Relaxed structures: Ge2SiC

In Ge2SiC, every Ge atom was replaced by Sn or Pb. Each began in the structure of Ge2SiC, and the atoms and the lattice relaxed within its symmetry.

Sn2SiC (Pmm2), unstable to distortion according to a learned potential, relaxed in PBE (VASP):
{"group": "Pmm2", "cell": {"a": 3.17, "b": 4.262, "c": 6.319}, "sites": [["C", "1c", 0.5, 0, 0.7739], ["Si", "1a", 0, 0, 0.9312], ["Sn", "1b", 0, 0.5, 0.1807], ["Sn", "1d", 0.5, 0.5, 0.6142]]}

Sn2SiC (Pmm2), held on the lattice of Ge2SiC, relaxed in PBE (VASP):
{"group": "Pmm2", "cell": {"a": 3.23, "b": 3.794, "c": 5.335}, "sites": [["C", "1c", 0.5, 0, 0.7674], ["Si", "1a", 0, 0, 0.9316], ["Sn", "1b", 0, 0.5, 0.202], ["Sn", "1d", 0.5, 0.5, 0.599]]}
